Tetragonal ScZrRu3Ni3 from first principles

The starting structure is that of ScIr3 (Pm-3m), with half of the Sc replaced by Zr and Ir replaced by equal parts of Ru and Ni in one ordered arrangement.

Method
VASP relaxed the cell in PBEsol, with PBE PAW potentials (Sc_sv, Ni, Zr_sv, Ru_pv), a 450 eV cutoff, Gaussian smearing of 0.1 eV. That geometry also served for MS2 (VASP). A copy was also relaxed with the machine-learned potential MACE-MPA-0.

Computing times, on virtual CPUs of a shared server
Method | k-points | One run
PBEsol (VASP) | 11×11×6 | 2.7 min on 2 CPUs
MS2 (VASP) | 11×11×6 | 5.1 min on 6 CPUs
MACE-MPA-0 | n/a | under 1 s on 1 CPU
One run is the wall time to compute the 8-atom cell from scratch, at fixed geometry with those k-points, plus any analysis of its bands, orbitals and charges, which differs between methods.

The density of states is a broadened average over interpolated bands, and can be 20% or more from the value at the Fermi level itself. The properties listed below are for a state with no moment on Ni.

Properties
Property | Method and value
Formation energy (eV/atom) | PBEsol gives −0.243, MACE-MPA-0 gives −0.247
Bulk modulus (GPa) | MACE-MPA-0 gives 165
Density of states within 0.4 eV of E_F (states/eV per atom) | PBEsol gives 1.04, MS2 gives 0.92

Stability
At 0 K, MACE-MPA-0 finds no imaginary vibration in a supercell of 32 atoms.

Structure
The crystal is tetragonal (P-4m2). Its primitive cell in POSCAR format:
ScZrRu3Ni3
1.0
3.8416 0 0
0 3.8416 0
0 0 7.4032
Sc Ni Zr Ru
1 3 1 3
Direct
0 0 0
0.5 0.5 0
0 0.5 0.2427
0.5 0 0.7573
0 0 0.5
0.5 0 0.2453
0.5 0.5 0.5
0 0.5 0.7547